Computed properties of SrZn3Al4 (P4/mmm)

SrZn3Al4 was derived from CaZn3Al4 (P4/mmm) by replacing Ca by Sr.

How was it computed?
The geometry is from r2SCAN (500 eV cutoff) under symmetry constraints. Values from the hybrid HSE06 and PBEsol follow a separate relaxation.

Computing times, on virtual CPUs of a shared AMD EPYC server
Method | k-points | One run
r2SCAN | 9×9×5 | 46 s on 1 CPU
PBEsol | 9×9×5 | 22 s on 1 CPU
r2SCAN+SOC | 9×9×5 | 93 s on 1 CPU
HSE06 | 7×7×4 | 35 s on 4 CPUs
HSEsol | 7×7×4 | 32 s on 4 CPUs
One run is the wall time to compute the 8-atom cell from scratch, at fixed geometry with those k-points, plus any analysis of its bands, orbitals and charges, which differs between methods.

The resistivity is only the part that phonons cause in a perfect, ordered crystal, by the Boltzmann equation with harmonic phonons and no thermal expansion. In tests, half of 74 compounds measured 1.1 to 2 times r2SCAN's value, or 1.2 to 2.1 times PBEsol's, in part from their defects. A quarter measured more, carbides often several times as much, and a few about a third less than was computed. The mean over directions is the inverse of the mean conductivity, and is near a polycrystal's value. HSE06 tends to make a metal's bands too wide and its moments too large, so a GGA is often nearer to measurement. The density of states is a broadened average over interpolated bands, and can be 20% or more from the value at the Fermi level itself.

Where are the atoms?
The crystal is tetragonal (P4/mmm). Its primitive cell in fractional coordinates:
a, b, c = 4.283, 4.283, 8.364 Å; α, β, γ = 90°, 90°, 90°
Al 0 0.5 0.3259
Al 0 0.5 0.6741
Al 0.5 0 0.3259
Al 0.5 0 0.6741
Sr 0 0 0
Zn 0 0 0.5
Zn 0.5 0.5 0.1496
Zn 0.5 0.5 0.8504

What does the calculation predict?
Property | r2SCAN | HSE06 | PBEsol
Formation energy (eV/atom) | −0.207 | −0.152 | −0.175
Volume per atom (Å³) | 19.18 | 19.67 | 18.89
Resistivity from phonons at 300 K (mean over directions), in μΩ cm | 10.0 | n/a | 9.6
Bulk modulus (GPa) | n/a | n/a | 68
Density of states at E_F (states/eV per atom) | 0.28 | 0.31 | 0.32
Shear modulus (GPa) | n/a | n/a | 42

It has no band gap in r2SCAN. It has none in HSE06 or HSEsol either.

What is known of its stability?
At 0 K, r2SCAN finds no imaginary vibration in a supercell of 144 atoms.